Relaxed structures: WIr5

Superlattices of WIr5 and WCo5 were built with (100) interfaces. Each has n planes of Ir and then n of Co, and n was varied. Each stands free: its atoms and lattice relaxed, so the two kinds of layer share one in-plane lattice. The two pure crystals are given unstrained, in the same structure.

WIr5 (Cmmm), relaxed in PBEsol (VASP):
{"group": "Cmmm", "cell": {"a": 3.856, "b": 11.503, "c": 3.87}, "sites": [["Ir", "2c", 0, 0.5, 0.5], ["Ir", "4i", 0, 0.3395, 0], ["Ir", "4j", 0, 0.166, 0.5], ["W", "2a", 0, 0, 0]]}

WCo5 (Cmmm), spin-polarized, relaxed in PBEsol (VASP):
{"group": "Cmmm", "cell": {"a": 3.529, "b": 10.509, "c": 3.528}, "sites": [["Co", "2c", 0, 0.5, 0.5], ["Co", "4i", 0, 0.3302, 0], ["Co", "4j", 0, 0.1712, 0.5], ["W", "2a", 0, 0, 0]]}
